Relaxed structures: Fe3Au

In Fe3Au, every Fe atom was replaced by Cu, Ag or Pt. Each began in the structure of Fe3Au, and the atoms and the lattice relaxed within its symmetry.

Fe3Au (Pm-3m), spin-polarized, relaxed in AM05 (SIESTA):
{"group": "Pm-3m", "cell": {"a": 3.71}, "sites": [["Au", "1b", 0.5, 0.5, 0.5], ["Fe", "3d", 0, 0, 0.5]]}

Ag3Au (Pm-3m), relaxed in AM05 (SIESTA):
{"group": "Pm-3m", "cell": {"a": 4.077}, "sites": [["Ag", "3d", 0, 0, 0.5], ["Au", "1b", 0.5, 0.5, 0.5]]}

Pt3Au (Pm-3m), relaxed in r2SCAN (GPAW):
{"group": "Pm-3m", "cell": {"a": 3.998}, "sites": [["Au", "1b", 0.5, 0.5, 0.5], ["Pt", "3d", 0, 0, 0.5]]}

Pt3Au (Pm-3m), relaxed in AM05 (SIESTA):
{"group": "Pm-3m", "cell": {"a": 3.944}, "sites": [["Au", "1b", 0.5, 0.5, 0.5], ["Pt", "3d", 0, 0, 0.5]]}

Pt3Au (Pm-3m), held on the lattice of Fe3Au, relaxed in PBEsol (VASP):
{"group": "Pm-3m", "cell": {"a": 3.707}, "sites": [["Au", "1b", 0.5, 0.5, 0.5], ["Pt", "3d", 0, 0, 0.5]]}

Pt3Au (Pm-3m), held on the lattice of Fe3Au, relaxed in AM05 (SIESTA):
{"group": "Pm-3m", "cell": {"a": 3.71}, "sites": [["Au", "1b", 0.5, 0.5, 0.5], ["Pt", "3d", 0, 0, 0.5]]}
